Relaxed structures: Co2Ni6SiGe3

One point defect at a time was put into Co2Ni6SiGe3: Co vacancy (next to 5 Ge and 8 Ni); Si-on-Co antisite (next to 3 Ge, 8 Ni and 2 Si). The perfect cell has 24 atoms. Its lattice was held, and the atoms relaxed.

Co2Ni6SiGe3 (Pm), relaxed in r2SCAN:
{"group": "Pm", "cell": {"a": 5.026, "b": 3.738, "c": 7.171, "beta": 90.22}, "sites": [["Co", "1a", 0.8339, 0, 0.4387], ["Co", "1b", 0.6596, 0.5, 0.9356], ["Ge", "1a", 0.2914, 0, 0.3876], ["Ge", "1a", 0.7868, 0, 0.1111], ["Ge", "1b", 0.7113, 0.5, 0.6126], ["Ni", "1a", 0.3248, 0, 0.0567], ["Ni", "1a", 0.4489, 0, 0.7139], ["Ni", "1a", 0.9602, 0, 0.7945], ["Ni", "1b", 0.0521, 0.5, 0.2032], ["Ni", "1b", 0.1715, 0.5, 0.5687], ["Ni", "1b", 0.5481, 0.5, 0.2894], ["Si", "1b", 0.2114, 0.5, 0.8882]]}

Co2Ni6SiGe3 (Pm), relaxed in PBEsol:
{"group": "Pm", "cell": {"a": 4.988, "b": 3.738, "c": 7.167, "beta": 90.23}, "sites": [["Co", "1a", 0.6612, 0, 0.9355], ["Co", "1b", 0.8328, 0.5, 0.4384], ["Ge", "1a", 0.7084, 0, 0.6116], ["Ge", "1b", 0.295, 0.5, 0.3885], ["Ge", "1b", 0.7897, 0.5, 0.1102], ["Ni", "1a", 0.0522, 0, 0.2065], ["Ni", "1a", 0.1725, 0, 0.5687], ["Ni", "1a", 0.5489, 0, 0.2869], ["Ni", "1b", 0.3234, 0.5, 0.057], ["Ni", "1b", 0.4493, 0.5, 0.7156], ["Ni", "1b", 0.9591, 0.5, 0.7919], ["Si", "1a", 0.2075, 0, 0.8893]]}

A neutral Co vacancy (next to 5 Ge and 8 Ni) in Co2Ni6SiGe3 (Pm), 24-atom cell, relaxed in r2SCAN:
23
Lattice="-5.0261 -3.7375 -0.0097 5.0261 -3.7375 0.0097 0.0135 3.7375 7.1712" pbc="T T T"
Ni -1.593 -5.606 0.421
Ni -1.677 -1.869 0.406
Ge 1.047 -5.606 0.834
Ge 1.094 -1.869 0.814
Ni -0.24 -3.741 1.465
Ni -0.24 0.004 1.465
Ni 2.293 -3.757 2.092
Ni -2.733 -3.718 2.082
Ge -1.393 -1.869 2.768
Ge 3.662 -1.869 2.817
Co 0.898 -1.869 3.161
Ni -0.888 -3.72 4.083
Ni -0.888 -0.017 4.083
Ge 1.431 -3.803 4.345
Ge 1.431 0.065 4.345
Ni -2.271 -1.869 5.147
Ni 2.75 -1.869 5.131
Ni 0.21 1.869 5.626
Ni 0.203 -1.869 5.685
Si -1.066 0.012 6.372
Si 3.96 -0.012 6.381
Co -3.338 -0.012 6.694
Co 1.688 0.012 6.704

A neutral Co vacancy (next to 5 Ge and 8 Ni) in Co2Ni6SiGe3 (Pm), 24-atom cell, relaxed in PBEsol:
23
Lattice="-4.9883 -3.7383 -0.0101 4.9883 -3.7383 0.0101 0.0141 3.7383 7.1666" pbc="T T T"
Ni -1.572 -5.607 0.432
Ni -1.653 -1.869 0.404
Ge 1.034 -5.607 0.84
Ge 1.072 -1.869 0.801
Ni -0.236 -3.738 1.49
Ni -0.236 0 1.49
Ni -2.713 -3.728 2.059
Ni 2.275 -3.748 2.07
Ge -1.412 -1.869 2.771
Ge 3.64 -1.869 2.829
Co 0.889 -1.869 3.155
Ni -0.889 -3.711 4.082
Ni -0.889 -0.027 4.082
Ge 1.432 -3.811 4.326
Ge 1.432 0.073 4.326
Ni 2.724 -1.869 5.131
Ni -2.251 -1.869 5.167
Ni 0.21 1.869 5.599
Ni 0.208 -1.869 5.667
Si -1.039 0.01 6.376
Si 3.949 -0.01 6.386
Co -3.324 -0.008 6.686
Co 1.664 0.008 6.696

A neutral Si-on-Co antisite (next to 3 Ge, 8 Ni and 2 Si) in Co2Ni6SiGe3 (Pm), 24-atom cell, relaxed in r2SCAN:
24
Lattice="-5.0261 -3.7375 -0.0097 5.0261 -3.7375 0.0097 0.0135 3.7375 7.1712" pbc="T T T"
Ni -1.664 -5.713 0.355
Ni -1.664 -1.762 0.355
Ge 1.026 -5.686 0.935
Ge 1.026 -1.789 0.935
Ni -0.237 -3.738 1.258
Ni -0.296 0 1.573
Ni 2.225 -3.738 1.917
Ni -2.675 -3.738 2.007
Ge 3.565 -1.891 2.762
Ge -1.462 -1.847 2.752
Co 0.861 -1.943 3.216
Co -4.165 -1.795 3.206
Ni -0.877 -3.738 3.97
Ni -0.914 0 4.086
Ge 1.448 0 4.211
Ge 1.497 -3.738 4.458
Ni -2.26 -1.97 5.142
Ni 2.766 -1.767 5.151
Ni 0.285 -1.552 5.846
Ni 0.285 1.552 5.846
Si -1.337 0 6.343
Si 4.318 0 6.252
Si 1.928 0 6.727
Co -3.516 0 6.753

A neutral Si-on-Co antisite (next to 3 Ge, 8 Ni and 2 Si) in Co2Ni6SiGe3 (Pm), 24-atom cell, relaxed in PBEsol:
24
Lattice="-4.9883 -3.7383 -0.0101 4.9883 -3.7383 0.0101 0.0141 3.7383 7.1666" pbc="T T T"
Ni -1.631 -5.698 0.362
Ni -1.631 -1.779 0.362
Ge 0.993 -5.68 0.909
Ge 0.993 -1.796 0.909
Ni -0.258 -3.738 1.383
Ni -0.295 0 1.594
Ni 2.198 -3.738 1.878
Ni -2.674 -3.738 1.989
Ge 3.511 -1.897 2.777
Ge -1.478 -1.841 2.767
Co 0.859 -1.949 3.199
Co -4.129 -1.789 3.189
Ni -0.872 -3.738 3.985
Ni -0.9 0 4.099
Ge 1.453 0 4.188
Ge 1.503 -3.738 4.45
Ni -2.244 -1.966 5.147
Ni 2.744 -1.772 5.157
Ni 0.28 -1.615 5.787
Ni 0.28 1.615 5.787
Si 4.29 0 6.272
Si -1.257 0 6.368
Co -3.455 0 6.746
Si 1.889 0 6.696
